Orthorhombic LiSc2In from first principles

LiSc2In was built from MgSc2In (Cmcm) by replacing Mg by Li.

Method
The DFT code relaxed the cell in r2SCAN, with the DFT code's soft PAW datasets, plane waves to 500 eV, Gaussian smearing of 0.1 eV. A copy was also relaxed with the hybrid HSE06, PBEsol and the machine-learned potential PET-OMAD-S.

Computing times, on virtual CPUs of a shared AMD EPYC server
Method | k-points | One run
r2SCAN | 7×7×7 | 66 s on 1 CPU
PBEsol | 7×7×7 | 42 s on 1 CPU
r2SCAN+rVV10+SOC | 7×7×7 | 82 s on 2 CPUs
HSEsol | 6×6×6 | 80 s on 4 CPUs
HSE06 | 6×6×6 | 89 s on 4 CPUs
PET-OMAD-S | n/a | under 1 s on 1 CPU
One run is the wall time to compute the 8-atom cell from scratch, at fixed geometry with those k-points, plus any analysis of its bands, orbitals and charges, which differs between methods.

HSE06 tends to make a metal's bands too wide and its moments too large, so a GGA is often nearer to measurement. The density of states is a broadened average over interpolated bands, and can be 20% or more from the value at the Fermi level itself.

Structure
Orthorhombic, Cmcm (No. 63), with a = 6.676 Å, b = 10.415 Å, c = 4.966 Å
Li 4c (0, 0.6527, 1/4)
Sc 8g (0.249, 0.3981, 1/4)
In 4c (0, 0.1577, 1/4)

Stability
At 0 K, r2SCAN finds no imaginary vibration in a supercell of 64 atoms.

Properties
Formation energy (eV/atom): r2SCAN gives −0.308, HSE06 gives −0.305, PBEsol gives −0.258, PET-OMAD-S gives −0.260
Volume per atom (Å³): r2SCAN gives 21.58, HSE06 gives 21.58, PBEsol gives 20.92, PET-OMAD-S gives 20.91
Bulk modulus (GPa): HSE06 gives 58, PBEsol gives 57, PET-OMAD-S gives 54
Density of states at E_F (states/eV per atom): r2SCAN gives 0.86, HSE06 gives 0.39, PBEsol gives 1.01
Shear modulus (GPa): HSE06 gives 37, PBEsol gives 32, PET-OMAD-S gives 30
Debye temperature from elasticity (K): HSE06 gives 357, PBEsol gives 334, PET-OMAD-S gives 323
Highest phonon at Γ (cm⁻¹): HSE06 gives 357, PBEsol gives 359, PET-OMAD-S gives 356

It has no band gap in r2SCAN, and the states at the Fermi level are mainly Sc d. It has none in HSEsol or HSE06 either.